Relaxed structures: LuTmIn2

In LuTmIn2, every Tm atom was replaced by Y, Sm or Gd. Each began in the structure of LuTmIn2, and the atoms and the lattice relaxed within its symmetry.

LuTmIn2 (Fm-3m), spin-polarized, unstable to distortion according to a learned potential, relaxed in PBE:
{"group": "Fm-3m", "cell": {"a": 7.496}, "sites": [["In", "8c", 0.25, 0.25, 0.25], ["Lu", "4a", 0, 0, 0], ["Tm", "4b", 0, 0, 0.5]]}

LuYIn2 (Fm-3m), relaxed in PBE:
{"group": "Fm-3m", "cell": {"a": 7.466}, "sites": [["In", "8c", 0.25, 0.25, 0.25], ["Lu", "4a", 0, 0, 0], ["Y", "4b", 0, 0, 0.5]]}

LuSmIn2 (Fm-3m), spin-polarized, not the ground state, relaxed in PBE:
{"group": "Fm-3m", "cell": {"a": 7.607}, "sites": [["In", "8c", 0.25, 0.25, 0.25], ["Lu", "4a", 0, 0, 0], ["Sm", "4b", 0, 0, 0.5]]}
